Relaxed structures: In11SiGa4Te4Se12

A second Si atom was put on In sites at different distances from the first, in Si-doped In3GaTeSe3. All runs used one cell of 32 atoms, in which the atoms and the lattice relaxed.

In11SiGa4Te4Se12 (P3m1), relaxed in r2SCAN+D3(BJ) (our DFT code):
{"group": "P3m1", "cell": {"a": 8.056, "c": 16.85}, "sites": [["Ga", "1a", 0, 0, 0.9226], ["Ga", "3d", 0.501, 0.002, 0.9226], ["In", "1a", 0, 0, 0.0777], ["In", "1b", "1/3", "2/3", 0.562], ["In", "3d", 0.318, 0.159, 0.4113], ["In", "3d", 0.3213, 0.1607, 0.5754], ["In", "3d", 0.5009, 0.0019, 0.0784], ["Se", "1a", 0, 0, 0.3264], ["Se", "1c", "2/3", "1/3", 0.1558], ["Se", "1c", "2/3", "1/3", 0.8597], ["Se", "3d", 0.03, 0.515, 0.345], ["Se", "3d", 0.1666, 0.3333, 0.1521], ["Se", "3d", 0.167, 0.334, 0.8622], ["Si", "1b", "1/3", "2/3", 0.4055], ["Te", "1a", 0, 0, 0.6737], ["Te", "3d", 0.0076, 0.5038, 0.6585]]}

In11SiGa4Te4Se12 (P3m1), relaxed in PBE+D3(BJ) (our DFT code):
{"group": "P3m1", "cell": {"a": 8.077, "c": 16.567}, "sites": [["Ga", "1a", 0, 0, 0.9203], ["Ga", "3d", 0.5014, 0.0027, 0.9201], ["In", "1a", 0, 0, 0.0785], ["In", "1b", "1/3", "2/3", 0.5634], ["In", "3d", 0.3176, 0.1588, 0.4106], ["In", "3d", 0.3224, 0.1612, 0.5781], ["In", "3d", 0.5012, 0.0024, 0.0794], ["Se", "1a", 0, 0, 0.3222], ["Se", "1c", "2/3", "1/3", 0.1604], ["Se", "1c", "2/3", "1/3", 0.8539], ["Se", "3d", 0.0299, 0.5149, 0.3413], ["Se", "3d", 0.1665, 0.333, 0.1557], ["Se", "3d", 0.1669, 0.3338, 0.8574], ["Si", "1b", "1/3", "2/3", 0.4038], ["Te", "1a", 0, 0, 0.6785], ["Te", "3d", 0.0092, 0.5046, 0.6637]]}

In11SiGa4Te4Se12 (P3m1), relaxed in PBE+D3 (CP2K):
{"group": "P3m1", "cell": {"a": 8.161, "c": 16.824}, "sites": [["Ga", "1a", 0, 0, 0.9237], ["Ga", "3d", 0.501, 0.002, 0.9233], ["In", "1a", 0, 0, 0.0795], ["In", "1b", "1/3", "2/3", 0.5611], ["In", "3d", 0.3178, 0.1589, 0.4095], ["In", "3d", 0.3226, 0.1613, 0.5751], ["In", "3d", 0.501, 0.002, 0.0802], ["Se", "1a", 0, 0, 0.3236], ["Se", "1c", "2/3", "1/3", 0.1586], ["Se", "1c", "2/3", "1/3", 0.8591], ["Se", "3d", 0.0302, 0.5151, 0.3424], ["Se", "3d", 0.1666, 0.3332, 0.1545], ["Se", "3d", 0.1669, 0.3339, 0.8619], ["Si", "1b", "1/3", "2/3", 0.4035], ["Te", "1a", 0, 0, 0.6736], ["Te", "3d", 0.0085, 0.5043, 0.659]]}

In5SiGa2Te2Se6 (P3m1), close pair, spin-polarized, relaxed in r2SCAN+D3(BJ) (our DFT code):
{"group": "P3m1", "cell": {"a": 7.937, "c": 17.155}, "sites": [["Ga", "1a", 0, 0, 0.9241], ["Ga", "3d", 0.5006, 0.0012, 0.9243], ["In", "1a", 0, 0, 0.0763], ["In", "3d", 0.3367, 0.1683, 0.4094], ["In", "3d", 0.3416, 0.1708, 0.5724], ["In", "3d", 0.5007, 0.0015, 0.0769], ["Se", "1a", 0, 0, 0.3365], ["Se", "1c", "2/3", "1/3", 0.1533], ["Se", "1c", "2/3", "1/3", 0.8612], ["Se", "3d", 0.0143, 0.5072, 0.3335], ["Se", "3d", 0.1666, 0.3332, 0.1514], ["Se", "3d", 0.1668, 0.3336, 0.8622], ["Si", "1b", "1/3", "2/3", 0.4057], ["Si", "1b", "1/3", "2/3", 0.5891], ["Te", "1a", 0, 0, 0.6584], ["Te", "3d", 0.0068, 0.5034, 0.6685]]}

In5SiGa2Te2Se6 (P3m1), close pair, spin-polarized, relaxed in PBE+D3(BJ) (our DFT code):
{"group": "P3m1", "cell": {"a": 7.978, "c": 16.766}, "sites": [["Ga", "1a", 0, 0, 0.9209], ["Ga", "3d", 0.5009, 0.0018, 0.9217], ["In", "1a", 0, 0, 0.0774], ["In", "3d", 0.3343, 0.1671, 0.4077], ["In", "3d", 0.3384, 0.1692, 0.5745], ["In", "3d", 0.5013, 0.0027, 0.0787], ["Se", "1a", 0, 0, 0.3306], ["Se", "1c", "2/3", "1/3", 0.1592], ["Se", "1c", "2/3", "1/3", 0.8557], ["Se", "3d", 0.0187, 0.5094, 0.3312], ["Se", "3d", 0.1667, 0.3334, 0.1556], ["Se", "3d", 0.1673, 0.3346, 0.8574], ["Si", "1b", "1/3", "2/3", 0.4063], ["Si", "1b", "1/3", "2/3", 0.5888], ["Te", "1a", 0, 0, 0.6657], ["Te", "3d", 0.0087, 0.5043, 0.6716]]}

In5SiGa2Te2Se6 (Cm), middle pair, relaxed in r2SCAN+D3(BJ) (our DFT code):
{"group": "Cm", "cell": {"a": 13.613, "b": 8.254, "c": 16.681, "beta": 91.05}, "sites": [["Ga", "2a", 0.3266, 0, 0.9233], ["Ga", "2a", 0.3277, 0.5, 0.9228], ["Ga", "4b", 0.079, 0.2497, 0.9235], ["In", "2a", 0.3307, 0, 0.0803], ["In", "2a", 0.3326, 0.5, 0.0793], ["In", "2a", 0.4885, 0.5, 0.5558], ["In", "2a", 0.4987, 0, 0.5615], ["In", "4b", 0.0838, 0.2499, 0.0809], ["In", "4b", 0.2572, 0.2561, 0.578], ["In", "4b", 0.2635, 0.2663, 0.413], ["Se", "2a", 0.1579, 0, 0.86], ["Se", "2a", 0.158, 0.5, 0.8611], ["Se", "2a", 0.1637, 0, 0.1587], ["Se", "2a", 0.1657, 0.5, 0.1563], ["Se", "2a", 0.3415, 0, 0.3413], ["Se", "2a", 0.3603, 0.5, 0.3356], ["Se", "4b", 0.0746, 0.2812, 0.3488], ["Se", "4b", 0.4089, 0.2492, 0.8626], ["Se", "4b", 0.4143, 0.2495, 0.1542], ["Si", "2a", 0.0228, 0, 0.3999], ["Si", "2a", 0.4983, 0, 0.405], ["Te", "2a", 0.337, 0.5, 0.6732], ["Te", "2a", 0.3383, 0, 0.6639], ["Te", "4b", 0.0778, 0.2452, 0.6501]]}

In5SiGa2Te2Se6 (Cm), middle pair, relaxed in PBE+D3(BJ) (our DFT code):
{"group": "Cm", "cell": {"a": 13.654, "b": 8.265, "c": 16.414, "beta": 91.16}, "sites": [["Ga", "2a", 0.3256, 0, 0.9214], ["Ga", "2a", 0.327, 0.5, 0.9205], ["Ga", "4b", 0.079, 0.2496, 0.9212], ["In", "2a", 0.0001, 0.5, 0.5631], ["In", "2a", 0.3298, 0, 0.0815], ["In", "2a", 0.3321, 0.5, 0.0802], ["In", "2a", 0.4856, 0.5, 0.5557], ["In", "4b", 0.084, 0.2499, 0.0821], ["In", "4b", 0.2575, 0.2561, 0.5812], ["In", "4b", 0.2651, 0.2667, 0.4128], ["Se", "2a", 0.157, 0, 0.8546], ["Se", "2a", 0.1571, 0.5, 0.8558], ["Se", "2a", 0.1633, 0, 0.1635], ["Se", "2a", 0.1658, 0.5, 0.1603], ["Se", "2a", 0.3425, 0, 0.3382], ["Se", "2a", 0.3591, 0.5, 0.3308], ["Se", "4b", 0.076, 0.281, 0.3452], ["Se", "4b", 0.4083, 0.249, 0.8585], ["Se", "4b", 0.4144, 0.2495, 0.1575], ["Si", "2a", 0.0216, 0, 0.3971], ["Si", "2a", 0.4994, 0, 0.404], ["Te", "2a", 0.3374, 0.5, 0.6796], ["Te", "2a", 0.3403, 0, 0.669], ["Te", "4b", 0.0772, 0.2429, 0.6539]]}
